Relaxed structures: GaSe

One point defect at a time was put into GaSe: Ga-on-Se antisite (site 1 of 2); Se vacancy (site 2 of 2). The perfect cell has 52 atoms. Its lattice was held, and the atoms relaxed.

A neutral Ga-on-Se antisite (site 1 of 2) in GaSe (R3m), 52-atom cell, spin-polarized, relaxed in PBE+D3(BJ) (GPAW):
{"group": "R3", "cell": {"a": 13.628, "c": 23.798}, "sites": [["Ga", "3a", 0, 0, 0.0604], ["Ga", "3a", 0, 0, 0.2562], ["Ga", "3a", 0, 0, 0.3592], ["Ga", "9b", 0.0261, 0.4367, 0.9221], ["Ga", "9b", 0.0262, 0.4396, 0.0252], ["Ga", "9b", 0.0489, 0.8713, 0.6923], ["Ga", "9b", 0.0508, 0.8712, 0.5894], ["Ga", "9b", 0.1028, 0.7443, 0.9225], ["Ga", "9b", 0.1034, 0.7456, 0.0258], ["Ga", "9b", 0.1836, 0.0529, 0.9258], ["Ga", "9b", 0.1918, 0.0556, 0.03], ["Se", "3a", 0, 0, 0.8786], ["Se", "9b", 0.0183, 0.43, 0.7434], ["Se", "9b", 0.0261, 0.4357, 0.5398], ["Se", "9b", 0.0487, 0.8701, 0.4087], ["Se", "9b", 0.05, 0.8718, 0.2054], ["Se", "9b", 0.0957, 0.7431, 0.744], ["Se", "9b", 0.1025, 0.7435, 0.5397], ["Se", "9b", 0.179, 0.0491, 0.742], ["Se", "9b", 0.1791, 0.0508, 0.5396]]}

A neutral Se vacancy (site 2 of 2) in GaSe (R3m), 52-atom cell, relaxed in PBE+D3(BJ) (GPAW):
{"group": "R3", "cell": {"a": 13.628, "c": 23.798}, "sites": [["Ga", "3a", 0, 0, 0.6408], ["Ga", "3a", 0, 0, 0.7439], ["Ga", "9b", 0.024, 0.4298, 0.3073], ["Ga", "9b", 0.025, 0.4341, 0.4103], ["Ga", "9b", 0.0523, 0.8719, 0.076], ["Ga", "9b", 0.0556, 0.8719, 0.9729], ["Ga", "9b", 0.1012, 0.7418, 0.307], ["Ga", "9b", 0.1025, 0.7422, 0.41], ["Ga", "9b", 0.1478, 0.0417, 0.3086], ["Ga", "9b", 0.1719, 0.0491, 0.4125], ["Se", "3a", 0, 0, 0.4685], ["Se", "9b", 0.0268, 0.4372, 0.1263], ["Se", "9b", 0.0372, 0.4447, 0.9262], ["Se", "9b", 0.053, 0.8726, 0.7934], ["Se", "9b", 0.055, 0.874, 0.5913], ["Se", "9b", 0.1032, 0.7437, 0.1259], ["Se", "9b", 0.1128, 0.7427, 0.926], ["Se", "9b", 0.1784, 0.0515, 0.126], ["Se", "9b", 0.1807, 0.0538, 0.9237]]}
